Si2TaGeO8 (Pmm2)

This crystal was derived from Hf2ZrTiO8 (Pmm2; itself made from HfO2 by substitution) by replacing Ti by Ge, then replacing Zr by Ta, then replacing Hf by Si.

VASP relaxed the cell in PBEsol, with PBE PAW potentials (O, Si, Ge_d, Ta_pv), a 520 eV cutoff, Gaussian smearing of 0.1 eV.

Computing times, on virtual CPUs of a shared server
Method | k-points | One run
PBEsol (VASP) | 9×9×3 | 4.4 min on 1 CPU
One run is the wall time to compute the 12-atom cell from scratch, at fixed geometry with those k-points, plus any analysis of its bands, orbitals and charges, which differs between methods.

An atom moved by 1.0 Å as the cell relaxed, so its bonds may not be those that it was built with. The cell's proportions changed by 58% as it relaxed. A machine-learned potential finds that this structure, once disturbed, distorts and gains at least 195 meV per atom. The density of states is a broadened average over interpolated bands, and can be 20% or more from the value at the Fermi level itself.

The crystal is orthorhombic (Pmm2). Its primitive cell in POSCAR format:
Si2TaGeO8
1.0
3.5855 0 0
0 2.7962 0
0 0 13.0017
O Ge Ta Si
8 1 1 2
Direct
0 0.5 0.3351
0.5 0 0.4087
0.5 0 0.2233
0 0.5 0.0599
0 0.5 0.8427
0.5 0 0.9199
0.5 0 0.6802
0 0.5 0.5208
0 0 0.9787
0.5 0.5 0.7855
0.5 0.5 0.2944
0 0 0.4508

Method | Formation energy (eV/atom) | Volume per atom (Å³) | Density of states within 0.4 eV of E_F (states/eV per atom)
PBEsol | −2.231 | 10.86 | 0.17

It has no band gap in PBEsol, and the states at the Fermi level are mainly Ta d and O p. The machine-learned potential SevenNet-l3i5 has no result, as it relaxes the crystal to another structure.